Computed properties of CaMgScWO6 (Cm)

This crystal was derived from Ca2ScWO6 (C2/m) by replacing 50% of the Ca by Mg in an ordered pattern.

How was it computed?
The geometry is from r2SCAN (500 eV cutoff) under symmetry constraints. Values from the hybrid HSE06 follow a separate relaxation.

Computing times, on virtual CPUs of a shared AMD EPYC server
Method | k-points | One run
r2SCAN | 7×7×7 | 1.7 min on 1 CPU
r2SCAN+D3(BJ)-ATM | 7×7×7 | 71 s on 1 CPU
HSE12+SOC | 7×7×7 | 6.3 min on 16 CPUs
HSE06 | 7×7×7 | 1.7 min on 6 CPUs
One run is the wall time to compute the 10-atom cell from scratch, at fixed geometry with those k-points, plus any analysis of its bands, orbitals and charges, which differs between methods.

HSE06 tends to make a metal's bands too wide and its moments too large, so a GGA is often nearer to measurement. The density of states is a broadened average over interpolated bands, and can be 20% or more from the value at the Fermi level itself.

Where are the atoms?
The crystal is monoclinic (Cm). Its primitive cell in JSON:
{"lattice_angstrom": [[4.6934, -2.8154, 0.0473], [4.6934, 2.8154, 0.0473], [-3.1313, 0.0, 4.345]], "species": ["O", "O", "O", "O", "O", "O", "Mg", "Ca", "Sc", "W"], "fractional": [[0.2664, 0.2664, 0.4217], [0.7366, 0.7366, 0.6277], [0.8301, 0.3092, 0.7943], [0.1971, 0.6597, 0.1711], [0.6597, 0.1971, 0.1711], [0.3092, 0.8301, 0.7943], [0.2496, 0.2496, 0.7977], [0.7506, 0.7506, 0.223], [0.0008, 0.0008, 0.0005], [0.4999, 0.4999, 0.4987]]}

What does the calculation predict?
Method | Formation energy (eV/atom) | Volume per atom (Å³) | Density of states within 0.4 eV of E_F (states/eV per atom)
r2SCAN | −2.935 | 11.57 | 0.42
HSE06 | −2.738 | 11.53 | 0.21

It has no band gap in r2SCAN, and the states at the Fermi level are mainly W d. It has none in HSE12+SOC or HSE06 either.

What is known of its stability?
At 0 K, r2SCAN finds no imaginary vibration at the zone centre, though the machine-learned potential SevenNet-l3i5 finds it unstable, with imaginary vibration in a supercell of 80 atoms (down to 82i cm⁻¹). Its r2SCAN energy of mixing from Ca2ScWO6 and Mg2ScWO6 in the C2/m structure is +17 meV/atom.